Relaxed structures: Tl

Films of Tl with (0001) faces were cut to different thicknesses. Each has the bulk's composition, and bare surfaces. The in-plane lattice was held at the bulk's, and all atoms relaxed.

The (0001) surface of Tl (P63/mmc), 5.6 Å film, relaxed in PBE (VASP):
2
Lattice="3.6178 0 0 -1.8089 3.1331 0 0 0 15.7793" pbc="T T F"
Tl 0 2.089 6.44
Tl 1.809 1.044 9.339

The (0001) surface of Tl (P63/mmc), 8.3 Å film, relaxed in PBE (VASP):
3
Lattice="3.6178 0 0 -1.8089 3.1331 0 0 0 18.5586" pbc="T T F"
Tl 0 2.089 6.495
Tl 1.809 1.044 9.279
Tl 0 2.089 12.064

The (0001) surface of Tl (P63/mmc), 11.1 Å film, relaxed in PBE (VASP):
4
Lattice="3.6178 0 0 -1.8089 3.1331 0 0 0 21.338" pbc="T T F"
Tl 0 2.089 6.624
Tl 1.809 1.044 9.363
Tl 0 2.089 11.975
Tl 1.809 1.044 14.714

The (0001) surface of Tl (P63/mmc), 13.9 Å film, relaxed in PBE (VASP) (doubtful):
5
Lattice="3.6178 0 0 -1.8089 3.1331 0 0 0 24.1173" pbc="T T F"
Tl 0 2.089 6.536
Tl 1.809 1.044 9.342
Tl 0 2.089 12.059
Tl 1.809 1.044 14.776
Tl 0 2.089 17.581
